Relaxed structures: AlWCN

In AlWCN, every N atom was replaced by O, P or As. Each began in the structure of AlWCN, and the atoms and the lattice relaxed within its symmetry.

AlWCN (P3m1), relaxed in PBEsol (VASP):
{"group": "P3m1", "cell": {"a": 3.1, "c": 5.646}, "sites": [["Al", "1a", 0, 0, 0.8818], ["C", "1a", 0, 0, 0.5223], ["N", "1c", "2/3", "1/3", 0.9897], ["W", "1c", "2/3", "1/3", 0.3561]]}

AlWCO (P3m1), held on the lattice of AlWCN, relaxed in PBEsol (VASP):
{"group": "P3m1", "cell": {"a": 3.1, "c": 5.646}, "sites": [["Al", "1a", 0, 0, 0.8873], ["C", "1a", 0, 0, 0.5442], ["O", "1c", "2/3", "1/3", 0.9622], ["W", "1c", "2/3", "1/3", 0.3563]]}
